Relaxed structures: SnHfO4

One point defect at a time was put into SnHfO4: O vacancy (next to 2 Hf and 1 Sn); Hf vacancy; Hf-on-Sn antisite. The perfect cell has 24 atoms. Its lattice was held, and the atoms relaxed.

A neutral Hf-on-Sn antisite in SnHfO4 (Cmmm), 24-atom cell, relaxed in PBEsol (VASP):
{"group": "Immm", "cell": {"a": 6.774, "b": 6.825, "c": 12.779}, "sites": [["Hf", "2d", 0, 0.5, 0], ["Hf", "4i", 0, 0, 0.1255], ["Hf", "4i", 0, 0, 0.3755], ["O", "4e", 0.1939, 0, 0], ["O", "4f", 0.1945, 0, 0.5], ["O", "8l", 0, 0.3044, 0.3755], ["O", "8l", 0, 0.3046, 0.1253], ["O", "8m", 0.1945, 0, 0.2503], ["Sn", "2b", 0, 0.5, 0.5], ["Sn", "4j", 0, 0.5, 0.2504]]}
